Relaxed structures: GdTaO4

In GdTaO4, one Ta atom in 4 was replaced by In or Te. All runs used one cell of 24 atoms, in which the atoms and the lattice relaxed.

GdTaO4 (P2/c), spin-polarized, relaxed in OFR2 (VASP):
{"group": "P2/c", "cell": {"a": 5.154, "b": 5.478, "c": 5.339, "beta": 96.9}, "sites": [["Gd", "2e", 0, 0.2348, 0.75], ["O", "4g", 0.2519, 0.0836, 0.1032], ["O", "4g", 0.2693, 0.439, 0.4911], ["Ta", "2f", 0.5, 0.3083, 0.25]]}

Te substituting for Ta in GdTaO4 (P2/c), 1 in 4, spin-polarized, relaxed in PBEsol (VASP):
24
Lattice="4.5252 0 5.3247 -5.1656 5.483 0.0204 -5.1656 -5.483 0.0204" pbc="T T T"
O -3.808 3.06 0.021
O -6.543 -3.1 0.128
O -6.565 2.406 0.056
O -9.084 0.452 0.572
O -3.938 0.463 0.561
Ta -2.724 -3.797 1.324
Gd -0.16 -1.263 1.336
Gd -5.326 -1.296 1.357
Ta -2.762 1.686 1.369
O -1.568 0.452 2.141
O -6.714 0.463 2.152
O -4.108 -3.1 2.586
O -1.678 -2.423 2.672
O -4.087 2.406 2.657
O -1.723 3.078 2.732
O 0.915 -0.461 3.222
O -4.252 -0.412 3.198
Te -3.063 -1.687 4.019
Gd -5.645 1.282 4.037
Gd -0.481 1.282 4.001
Ta -3.063 3.789 4.019
O 3.29 -0.461 4.776
O -1.874 -0.412 4.84
O 0.762 -2.405 5.286

Te substituting for Ta in GdTaO4 (P2/c), 1 in 4, spin-polarized, relaxed in r2SCAN (VASP):
24
Lattice="4.543 0 5.3724 -5.1725 5.5189 0.0091 -5.1725 -5.5189 0.0091" pbc="T T T"
O -6.578 2.411 0.039
O -3.798 3.103 0.02
O -6.54 -3.136 0.137
O -9.084 0.466 0.545
O -3.935 0.484 0.558
Ta -2.731 -3.825 1.323
Gd -0.157 -1.263 1.345
Gd -5.33 -1.307 1.354
Ta -2.757 1.694 1.377
O -6.724 0.484 2.151
O -1.575 0.466 2.164
O -4.12 -3.136 2.572
O -1.689 -2.416 2.68
O -4.082 2.411 2.67
O -1.722 3.11 2.752
O 0.932 -0.474 3.243
O -4.232 -0.445 3.225
Te -3.058 -1.7 4.041
Gd -0.47 1.291 4.028
Ta -3.058 3.819 4.041
Gd -5.647 1.291 4.053
O 3.296 -0.474 4.82
O -1.884 -0.445 4.856
O 0.778 -2.408 5.32

Te substituting for Ta in GdTaO4 (P2/c), 1 in 4, spin-polarized, relaxed in OFR2 (VASP):
24
Lattice="4.5236 0 5.3381 -5.1594 5.4829 0.0167 -5.1594 -5.4829 0.0167" pbc="T T T"
O -3.805 3.062 0.016
O -6.523 -3.105 0.145
O -6.553 2.407 0.057
O -9.068 0.445 0.556
O -3.931 0.461 0.556
Ta -2.722 -3.805 1.321
Gd -0.159 -1.263 1.339
Gd -5.318 -1.301 1.355
Ta -2.755 1.678 1.373
O -1.569 0.445 2.155
O -6.706 0.461 2.155
O -4.114 -3.105 2.566
O -1.672 -2.421 2.678
O -4.083 2.407 2.654
O -1.714 3.078 2.746
O 0.92 -0.455 3.223
O -4.238 -0.41 3.199
Te -3.057 -1.677 4.024
Gd -5.639 1.287 4.043
Gd -0.474 1.287 4.006
Ta -3.057 3.795 4.024
O 3.286 -0.455 4.793
O -1.875 -0.41 4.85
O 0.761 -2.405 5.286
